Relaxed structures: UIr2

In UIr2, every U atom was replaced by Sc or La. Each began in the structure of UIr2, and the atoms and the lattice relaxed within its symmetry.

UIr2 (Fd-3m), spin-polarized, relaxed in PBEsol (our DFT code):
{"group": "Fd-3m", "origin": 2, "cell": {"a": 7.431}, "sites": [["Ir", "16d", 0, 0, 0.5], ["U", "8a", 0.125, 0.125, 0.125]]}

UIr2 (Fd-3m), spin-polarized, relaxed in PBEsol+D3(BJ) (our DFT code):
{"group": "Fd-3m", "origin": 2, "cell": {"a": 7.363}, "sites": [["Ir", "16d", 0, 0, 0.5], ["U", "8a", 0.125, 0.125, 0.125]]}

UIr2 (Fd-3m), spin-polarized, relaxed in mBEEF (VASP) (doubtful):
{"group": "Fd-3m", "origin": 2, "cell": {"a": 7.372}, "sites": [["Ir", "16d", 0, 0, 0.5], ["U", "8a", 0.125, 0.125, 0.125]]}

UIr2 (Fd-3m), spin-polarized, relaxed in r2SCAN (VASP) (doubtful):
{"group": "Fd-3m", "origin": 2, "cell": {"a": 7.534}, "sites": [["Ir", "16d", 0, 0, 0.5], ["U", "8a", 0.125, 0.125, 0.125]]}

ScIr2 (Fd-3m), relaxed in PBEsol (our DFT code):
{"group": "Fd-3m", "origin": 2, "cell": {"a": 7.324}, "sites": [["Ir", "16d", 0, 0, 0.5], ["Sc", "8a", 0.125, 0.125, 0.125]]}

ScIr2 (Fd-3m), relaxed in PBEsol+D3(BJ) (our DFT code):
{"group": "Fd-3m", "origin": 2, "cell": {"a": 7.263}, "sites": [["Ir", "16d", 0, 0, 0.5], ["Sc", "8a", 0.125, 0.125, 0.125]]}

ScIr2 (Fd-3m), relaxed in mBEEF (VASP):
{"group": "Fd-3m", "origin": 2, "cell": {"a": 7.29}, "sites": [["Ir", "16d", 0, 0, 0.5], ["Sc", "8a", 0.125, 0.125, 0.125]]}

LaIr2 (Fd-3m), relaxed in PBEsol+D3(BJ) (our DFT code):
{"group": "Fd-3m", "origin": 2, "cell": {"a": 7.561}, "sites": [["Ir", "16d", 0, 0, 0.5], ["La", "8a", 0.125, 0.125, 0.125]]}

LaIr2 (Fd-3m), relaxed in mBEEF (VASP):
{"group": "Fd-3m", "origin": 2, "cell": {"a": 7.604}, "sites": [["Ir", "16d", 0, 0, 0.5], ["La", "8a", 0.125, 0.125, 0.125]]}

LaIr2 (Fd-3m), relaxed in HSE06 (our DFT code):
{"group": "Fd-3m", "origin": 2, "cell": {"a": 7.669}, "sites": [["Ir", "16d", 0, 0, 0.5], ["La", "8a", 0.125, 0.125, 0.125]]}

ScIr2 (Fd-3m), held on the lattice of UIr2, relaxed in PBEsol (our DFT code):
{"group": "Fd-3m", "origin": 2, "cell": {"a": 7.431}, "sites": [["Ir", "16d", 0, 0, 0.5], ["Sc", "8a", 0.125, 0.125, 0.125]]}

ScIr2 (Fd-3m), held on the lattice of UIr2, relaxed in PBEsol+D3(BJ) (our DFT code):
{"group": "Fd-3m", "origin": 2, "cell": {"a": 7.363}, "sites": [["Ir", "16d", 0, 0, 0.5], ["Sc", "8a", 0.125, 0.125, 0.125]]}

ScIr2 (Fd-3m), held on the lattice of UIr2, relaxed in mBEEF (VASP):
{"group": "Fd-3m", "origin": 2, "cell": {"a": 7.372}, "sites": [["Ir", "16d", 0, 0, 0.5], ["Sc", "8a", 0.125, 0.125, 0.125]]}

ScIr2 (Fd-3m), held on the lattice of UIr2, relaxed in r2SCAN (VASP):
{"group": "Fd-3m", "origin": 2, "cell": {"a": 7.534}, "sites": [["Ir", "16d", 0, 0, 0.5], ["Sc", "8a", 0.125, 0.125, 0.125]]}
